Relaxed structures: In2Ga4As5Sb

The amount of Mg in In2Ga4As5Sb was varied, by putting it in place of one In atom (next to 4 As) in cells of 36 and 24 atoms. In each cell the atoms and the lattice relaxed.

Mg substituting for In (next to 4 As) in In2Ga4As5Sb (Cm), 16.7% Mg, relaxed in PBEsol (VASP):
36
Lattice="-7.7247 -6.0702 -0.0081 -7.7247 6.0702 -0.0081 2.7055 0 -9.6674" pbc="T T T"
Ga -0.907 -2.004 -9.066
Ga -8.627 0 -9.075
Ga -0.907 2.004 -9.066
Ga -4.487 -4.039 -8.547
Ga -4.489 0 -8.517
Ga -4.487 4.039 -8.547
As -3.153 -2.032 -7.963
As -10.87 0 -7.959
As -3.153 2.032 -7.963
As -6.752 -4.035 -7.451
As -6.752 4.035 -7.451
As -6.765 0 -7.437
Ga 0.716 0 -6.073
Ga -6.998 -2.025 -6.039
Ga -6.998 2.025 -6.039
Ga -2.638 -2.002 -5.57
Ga -2.638 2.002 -5.57
Ga -10.378 0 -5.546
As -1.415 0 -4.869
As -9.157 -2.033 -4.835
As -9.157 2.033 -4.835
Sb -4.985 -2.002 -4.355
Sb -12.733 0 -4.371
Sb -4.985 2.002 -4.355
In -5.308 -4.034 -2.463
In -5.308 4.034 -2.463
In -5.243 0 -2.415
Mg -1.204 0 -2.277
In -8.852 -2.075 -2.167
In -8.852 2.075 -2.167
As -7.578 -4.149 -1.287
As -7.559 0 -1.288
As -7.578 4.149 -1.287
As -11.089 -2.03 -0.77
As -11.089 2.03 -0.77
As -3.287 0 -0.748

Mg substituting for In (next to 4 As) in In2Ga4As5Sb (Cm), 25% Mg, relaxed in PBEsol (VASP):
24
Lattice="-7.706 2.0171 0.0066 0.009 8.1024 0.0111 2.719 4.0411 -9.6479" pbc="T T T"
Ga -0.894 6.045 -9.044
Ga -0.882 10.134 -9.04
Ga -4.445 8.096 -8.504
Ga -4.453 12.13 -8.516
As -3.133 6.051 -7.933
As -3.12 10.12 -7.923
As 0.992 6.066 -7.421
As 0.999 10.124 -7.408
Ga 0.731 4.044 -6.023
Ga 0.733 8.09 -6.042
Ga -2.616 6.078 -5.538
Ga -2.621 10.104 -5.527
As -1.419 4.036 -4.798
As -1.402 8.089 -4.849
Sb -4.965 6.098 -4.323
Sb -4.969 10.098 -4.319
In -5.274 4.052 -2.447
In -5.27 8.087 -2.374
Mg -1.199 8.111 -2.258
In -1.067 4.037 -2.119
As 0.161 1.92 -1.272
As 0.131 6.168 -1.277
As -3.332 4.049 -0.741
As -3.283 8.104 -0.737
